Relaxed structures: Y6In2O

In Y6In2O, every In atom was replaced by Sc or Ga. Each began in the structure of Y6In2O, and the atoms and the lattice relaxed within its symmetry.

Y6In2O (Fm-3m), relaxed in PBEsol (VASP):
{"group": "Fm-3m", "cell": {"a": 9.559}, "sites": [["In", "8c", 0.25, 0.25, 0.25], ["O", "4a", 0, 0, 0], ["Y", "24e", 0, 0, 0.2465]]}

Y6In2O (Fm-3m), relaxed in AM05 (Quantum ESPRESSO):
{"group": "Fm-3m", "cell": {"a": 9.586}, "sites": [["In", "8c", 0.25, 0.25, 0.25], ["O", "4a", 0, 0, 0], ["Y", "24e", 0, 0, 0.2464]]}

Y6In2O (Fm-3m), relaxed in TM (VASP):
{"group": "Fm-3m", "cell": {"a": 9.626}, "sites": [["In", "8c", 0.25, 0.25, 0.25], ["O", "4a", 0, 0, 0], ["Y", "24e", 0, 0, 0.2468]]}

Y6In2O (Fm-3m), relaxed in LAK (VASP):
{"group": "Fm-3m", "cell": {"a": 9.839}, "sites": [["In", "8c", 0.25, 0.25, 0.25], ["O", "4a", 0, 0, 0], ["Y", "24e", 0, 0, 0.2464]]}

Y6Sc2O (Fm-3m), relaxed in PBEsol (VASP):
{"group": "Fm-3m", "cell": {"a": 9.745}, "sites": [["O", "4a", 0, 0, 0], ["Sc", "8c", 0.25, 0.25, 0.25], ["Y", "24e", 0, 0, 0.2429]]}

Y6Sc2O (Fm-3m), relaxed in TM (VASP):
{"group": "Fm-3m", "cell": {"a": 9.853}, "sites": [["O", "4a", 0, 0, 0], ["Sc", "8c", 0.25, 0.25, 0.25], ["Y", "24e", 0, 0, 0.2432]]}

Y6Sc2O (Fm-3m), relaxed in LAK (VASP):
{"group": "Fm-3m", "cell": {"a": 10.098}, "sites": [["O", "4a", 0, 0, 0], ["Sc", "8c", 0.25, 0.25, 0.25], ["Y", "24e", 0, 0, 0.2415]]}

Y6Ga2O (Fm-3m), relaxed in PBEsol (VASP):
{"group": "Fm-3m", "cell": {"a": 9.373}, "sites": [["Ga", "8c", 0.25, 0.25, 0.25], ["O", "4a", 0, 0, 0], ["Y", "24e", 0, 0, 0.2477]]}

Y6Ga2O (Fm-3m), relaxed in AM05 (Quantum ESPRESSO):
{"group": "Fm-3m", "cell": {"a": 9.397}, "sites": [["Ga", "8c", 0.25, 0.25, 0.25], ["O", "4a", 0, 0, 0], ["Y", "24e", 0, 0, 0.2476]]}

Y6Ga2O (Fm-3m), relaxed in TM (VASP):
{"group": "Fm-3m", "cell": {"a": 9.449}, "sites": [["Ga", "8c", 0.25, 0.25, 0.25], ["O", "4a", 0, 0, 0], ["Y", "24e", 0, 0, 0.2479]]}

Y6Ga2O (Fm-3m), relaxed in LAK (VASP):
{"group": "Fm-3m", "cell": {"a": 9.623}, "sites": [["Ga", "8c", 0.25, 0.25, 0.25], ["O", "4a", 0, 0, 0], ["Y", "24e", 0, 0, 0.2477]]}
